Trigonal LaYAl2S6 from first principles

This crystal was derived from LaYAl2O6 (R32; itself made from LaAlO3 by substitution) by replacing O by S.

VASP relaxed the cell in PBEsol, with PBE PAW potentials (Al, S, Y_sv, La), a 520 eV cutoff, Gaussian smearing of 0.02 eV. A copy was also relaxed with the machine-learned potential SevenNet-l3i5.

Computing times, on virtual CPUs of a shared server
Method | k-points | One run
PBEsol (VASP) | 5×5×5 | 3.1 min on 1 CPU
SevenNet-l3i5 | n/a | under 1 s on 1 CPU
One run is the wall time to compute the 10-atom cell from scratch, at fixed geometry with those k-points, plus any analysis of its bands, orbitals and charges, which differs between methods.

A machine-learned potential finds that this structure, once disturbed, distorts and gains at least 15 meV per atom. The formation energy's elemental references include the S8 molecule.

The crystal is trigonal (R32). Its primitive cell in extended XYZ format, in Å:
10
Lattice="5.0471 1.9266 3.337 5.0471 -3.8532 0 5.0471 1.9266 -3.337" pbc="T T T"
S 5.047 1.927 0.656
S 5.047 -0.395 -1.997
S 5.047 -1.532 1.34
S 7.571 0 2.78
S 7.571 -2.407 -1.39
S 7.571 2.407 -1.39
Al 11.353 0 0
Al 3.788 0 0
Y 0 0 0
La 7.571 0 0

Band gap (eV): PBEsol gives 1.34
Formation energy (eV/atom): PBEsol gives −1.545, SevenNet-l3i5 gives −1.477
Volume per atom (Å³): PBEsol gives 19.47, SevenNet-l3i5 gives 20.33
Harmonic-mean electron mass (m_e): PBEsol gives 0.784
Harmonic-mean hole mass (m_e): PBEsol gives 0.45

In PBEsol the gap is direct; the valence edge is mainly S p; the conduction edge is mainly Y d and Al s. The hybrid HSE06@PBE in the program GPAW has no result, as it didn't converge within the allowed steps.

At 0 K, PBEsol finds it unstable, with imaginary vibration at the zone centre (down to 107i cm⁻¹).